In2O2Te (I4/mmm)

In2O2Te was modelled from Bi2O2Se (I4/mmm) by replacing Se by Te, then replacing Bi by In.

Method
We optimised the atoms and lattice with plane-wave r2SCAN in VASP, keeping the symmetry. For comparison we relaxed it with PBE (VASP), the machine-learned potential SevenNet-l3i5 and LAK (VASP).

Computing times, on virtual CPUs of a shared server
Method | k-points | One run
r2SCAN (VASP) | 10×10×10 | not given
r2SCAN (GPAW) | 10×10×10 | 11 min on 8 CPUs
PBE (VASP) | 10×10×10 | not given
LAK (VASP) | 10×10×10 | not given
HSEsol (VASP) | 5×5×5 | not given
SevenNet-l3i5 | n/a | under 1 s on 1 CPU
One run is the wall time to compute the 5-atom cell from scratch, at fixed geometry with those k-points, plus any analysis of its bands, orbitals and charges, which differs between methods.

A machine-learned potential finds that this structure, once disturbed, distorts and gains at least 175 meV per atom. The density of states is a broadened average over interpolated bands, and can be 20% or more from the value at the Fermi level itself.

Properties
Property | r2SCAN | PBE | SevenNet-l3i5 | LAK
Formation energy (eV/atom) | −1.083 | −0.870 | −0.973 | −1.147
Volume per atom (Å³) | 17.75 | 18.32 | 17.36 | 18.48
Bulk modulus (GPa) | n/a | n/a | 73 | n/a
Density of states at E_F (states/eV per atom) | 0.18 | 0.22 | n/a | 0.18
Highest phonon at Γ (cm⁻¹) | n/a | 517 | 470 | n/a

It has no band gap in r2SCAN, and the states at the Fermi level are mainly Te p.

Stability
At 0 K, PBE finds it unstable, with imaginary vibration at the zone centre (down to 54i cm⁻¹).

Structure
The crystal is tetragonal (I4/mmm). Its primitive cell in extended XYZ format, in Å:
5
Lattice="0 3.8634 0 -3.8634 0 0 1.9317 -1.9317 5.9451" pbc="T T T"
O -1.932 0 2.973
O 0 1.932 2.973
Te 0 0 0
In 0 0 4.002
In -1.932 1.932 1.943